Relaxed structures: In2PAs

One point defect at a time was put into In2PAs: P vacancy (site 2 of 4); As vacancy (site 3 of 4); In vacancy (site 2 of 8). The perfect cell has 32 atoms. Its lattice was held, and the atoms relaxed.

In2PAs (Cm), relaxed in r2SCAN:
{"group": "Cm", "cell": {"a": 14.086, "b": 4.247, "c": 14.712, "beta": 100.04}, "sites": [["As", "2a", 0.0012, 0, 0.9997], ["As", "2a", 0.0013, 0.5, 0.2532], ["As", "2a", 0.2491, 0.5, 0.6226], ["As", "2a", 0.2495, 0, 0.8758], ["In", "2a", 0.1832, 0.5, 0.7799], ["In", "2a", 0.1838, 0, 0.526], ["In", "2a", 0.191, 0, 0.0367], ["In", "2a", 0.1919, 0.5, 0.2828], ["In", "2a", 0.4353, 0.5, 0.157], ["In", "2a", 0.4355, 0, 0.4107], ["In", "2a", 0.4394, 0, 0.9015], ["In", "2a", 0.4397, 0.5, 0.6553], ["P", "2a", 0.2505, 0, 0.3745], ["P", "2a", 0.2509, 0.5, 0.1276], ["P", "2a", 0.4987, 0.5, 0.5001], ["P", "2a", 0.4988, 0, 0.7467]]}

In2PAs (Cm), relaxed in PBEsol:
{"group": "Cm", "cell": {"a": 14.025, "b": 4.229, "c": 14.649, "beta": 100.05}, "sites": [["As", "2a", 0.0012, 0, 0.9997], ["As", "2a", 0.0014, 0.5, 0.2533], ["As", "2a", 0.2491, 0.5, 0.6226], ["As", "2a", 0.2496, 0, 0.8759], ["In", "2a", 0.183, 0.5, 0.7799], ["In", "2a", 0.1837, 0, 0.5257], ["In", "2a", 0.1912, 0, 0.037], ["In", "2a", 0.1921, 0.5, 0.2829], ["In", "2a", 0.4352, 0.5, 0.1571], ["In", "2a", 0.4354, 0, 0.4109], ["In", "2a", 0.4396, 0, 0.9013], ["In", "2a", 0.4398, 0.5, 0.6552], ["P", "2a", 0.2505, 0, 0.3744], ["P", "2a", 0.2509, 0.5, 0.1277], ["P", "2a", 0.4986, 0.5, 0.5], ["P", "2a", 0.4988, 0, 0.7465]]}

A neutral P vacancy (site 2 of 4) in In2PAs (Cm), 32-atom cell, relaxed in r2SCAN:
31
Lattice="-7.043 2.1236 0.0009 0 8.4944 0 -4.48 -2.1236 -14.4859" pbc="T T T"
As -11.511 0.053 -14.475
In -8.913 0.006 -14.005
In -8.942 4.254 -14.019
P -8.308 2.141 -12.682
P -8.339 6.365 -12.651
In -5.766 2.202 -12.308
In -5.818 6.358 -12.18
As -5.096 0.054 -10.873
As -5.119 4.24 -10.756
In -9.526 2.123 -10.408
In -9.531 6.365 -10.377
P -8.897 8.499 -9.071
P -8.961 4.233 -9.021
In -6.375 0.036 -8.531
In -6.455 4.189 -8.432
P -5.711 6.37 -7.257
P -5.808 2.081 -7.037
In -3.166 6.355 -6.866
In -3.204 2.142 -6.785
As -2.664 -0.029 -5.377
As -2.412 4.281 -5.398
In -6.785 6.414 -4.915
In -7.099 2.025 -4.706
P -6.365 4.24 -3.614
In -4.391 8.278 -3.318
In -3.84 4.158 -3.144
As -3.298 1.911 -1.897
As -3.197 6.373 -1.872
In -7.55 8.744 -1.748
In -0.659 2.164 -1.422
As -7.056 6.544 -0.185

A neutral P vacancy (site 2 of 4) in In2PAs (Cm), 32-atom cell, relaxed in PBEsol:
31
Lattice="-7.0123 2.1146 0.0013 0 8.4584 0 -4.4597 -2.1146 -14.4234" pbc="T T T"
As -11.461 0.046 -14.415
In -8.87 0.007 -13.951
In -8.902 4.237 -13.964
P -8.271 2.134 -12.632
P -8.307 6.339 -12.596
In -5.737 2.202 -12.265
In -5.796 6.326 -12.126
As -5.071 0.057 -10.834
As -5.097 4.221 -10.697
In -9.479 2.113 -10.364
In -9.485 6.339 -10.327
P -8.923 4.214 -8.977
P -8.853 8.465 -9.03
In -6.34 0.039 -8.492
In -6.43 4.168 -8.376
P -5.683 6.347 -7.221
P -5.783 2.068 -6.99
In -3.149 6.333 -6.833
In -3.187 2.135 -6.749
As -2.397 4.268 -5.367
As -2.66 -0.028 -5.335
In -6.749 6.401 -4.884
In -7.069 1.999 -4.668
P -6.335 4.221 -3.601
In -4.421 8.226 -3.309
In -3.824 4.131 -3.12
As -3.285 1.875 -1.899
As -3.177 6.349 -1.87
In -7.498 8.723 -1.79
In -0.652 2.156 -1.418
As -7.029 6.535 -0.204

A neutral As vacancy (site 3 of 4) in In2PAs (Cm), 32-atom cell, relaxed in r2SCAN:
31
Lattice="-7.043 2.1236 0.0009 0 8.4944 0 -4.48 -2.1236 -14.4859" pbc="T T T"
In -8.92 -0.053 -14.002
In -8.915 4.298 -14.022
P -8.333 2.128 -12.701
P -8.358 6.364 -12.564
In -5.812 2.124 -12.23
In -5.818 6.374 -12.205
As -5.136 0.01 -10.813
As -5.14 4.241 -10.807
In -9.549 2.129 -10.397
In -9.593 6.366 -10.248
P -9.009 4.192 -8.922
P -9.037 8.549 -8.931
In -6.507 -0.013 -8.538
In -6.46 4.268 -8.523
P -5.782 2.112 -7.261
P -5.782 6.391 -7.232
In -3.227 1.916 -6.603
In -3.261 6.557 -6.603
As -2.629 4.241 -5.45
In -7.079 6.382 -5.037
In -6.653 2.141 -4.907
In -3.683 8.468 -3.842
P -6.348 8.458 -3.691
P -6.402 4.302 -3.637
In -3.832 4.25 -3.104
As -3.259 1.966 -1.934
As -3.203 6.517 -1.937
In -0.678 2.111 -1.429
In -0.601 6.382 -1.444
As -7.035 2.125 -0.002
As -7.039 6.368 -0.033

A neutral As vacancy (site 3 of 4) in In2PAs (Cm), 32-atom cell, relaxed in PBEsol:
31
Lattice="-7.0123 2.1146 0.0013 0 8.4584 0 -4.4597 -2.1146 -14.4234" pbc="T T T"
In -8.87 4.285 -13.967
In -8.879 -0.056 -13.934
P -8.294 2.122 -12.651
P -8.324 6.334 -12.499
In -5.785 2.112 -12.178
In -5.793 6.346 -12.152
As -5.108 0.008 -10.763
As -5.116 4.221 -10.757
In -9.498 2.118 -10.353
In -9.549 6.332 -10.188
P -8.97 4.165 -8.867
P -9 8.512 -8.887
In -6.48 -0.018 -8.497
In -6.428 4.248 -8.478
P -5.753 2.097 -7.23
P -5.748 6.364 -7.197
In -3.219 1.894 -6.562
In -3.237 6.554 -6.569
As -2.624 4.225 -5.432
In -7.051 6.354 -5.015
In -6.646 2.13 -4.887
In -3.66 8.45 -3.861
P -6.31 8.417 -3.676
P -6.374 4.286 -3.622
In -3.817 4.232 -3.088
As -3.254 1.946 -1.929
As -3.192 6.511 -1.947
In -0.68 2.102 -1.431
In -0.598 6.355 -1.445
As -7.006 2.117 -0.002
As -7.008 6.34 -0.036

A neutral In vacancy (site 2 of 8) in In2PAs (Cm), 32-atom cell, relaxed in r2SCAN:
31
Lattice="-7.043 2.1236 0.0009 0 8.4944 0 -4.48 -2.1236 -14.4859" pbc="T T T"
As -11.51 0.026 -14.452
As -4.474 2.098 -14.428
In -8.916 0.004 -13.942
In -8.915 4.239 -13.92
P -8.318 2.113 -12.596
P -8.3 6.375 -12.623
In -5.783 2.015 -12.072
In -5.784 6.448 -12.109
As -5.092 4.243 -10.826
As -5.227 -0.035 -10.464
In -9.58 2.063 -10.324
In -9.514 6.427 -10.338
P -8.949 4.244 -9.085
P -8.78 8.5 -9.036
In -6.432 4.247 -8.536
P -5.805 2.07 -7.362
P -5.798 6.441 -7.392
In -3.268 6.379 -6.989
In -3.298 2.119 -6.924
As -2.573 -0.009 -5.509
As -2.573 4.262 -5.515
In -6.992 2.106 -5.093
In -6.983 6.407 -5.105
P -6.413 4.259 -3.732
P -6.427 8.499 -3.672
In -3.9 4.253 -3.226
In -3.902 8.497 -3.224
As -3.207 2.129 -1.816
As -3.222 6.373 -1.801
In -0.58 2.132 -1.454
In -0.608 6.366 -1.388

A neutral In vacancy (site 2 of 8) in In2PAs (Cm), 32-atom cell, relaxed in PBEsol:
31
Lattice="-7.0123 2.1146 0.0013 0 8.4584 0 -4.4597 -2.1146 -14.4234" pbc="T T T"
As -4.455 -2.075 -14.382
As -4.472 2.072 -14.328
In -8.873 0.001 -13.876
In -8.877 4.211 -13.84
P -8.258 6.347 -12.557
P -8.303 2.092 -12.504
In -5.779 1.964 -11.956
In -5.753 6.439 -12.023
As -5.055 4.216 -10.765
In -9.457 6.413 -10.27
As -5.272 -0.066 -10.238
In -9.568 2.028 -10.237
P -8.892 4.221 -9.045
P -8.634 8.461 -8.983
In -6.381 4.23 -8.467
P -5.777 6.512 -7.469
P -5.79 1.988 -7.396
In -3.258 6.361 -7.012
In -3.298 2.114 -6.914
As -2.558 -0.011 -5.505
As -2.569 4.26 -5.524
In -6.941 6.412 -5.152
In -6.947 2.095 -5.109
P -6.386 4.261 -3.768
P -6.406 8.467 -3.664
In -3.885 4.243 -3.232
In -3.885 8.459 -3.225
As -3.196 2.125 -1.817
As -3.215 6.345 -1.786
In -0.567 2.133 -1.48
In -0.603 6.331 -1.369
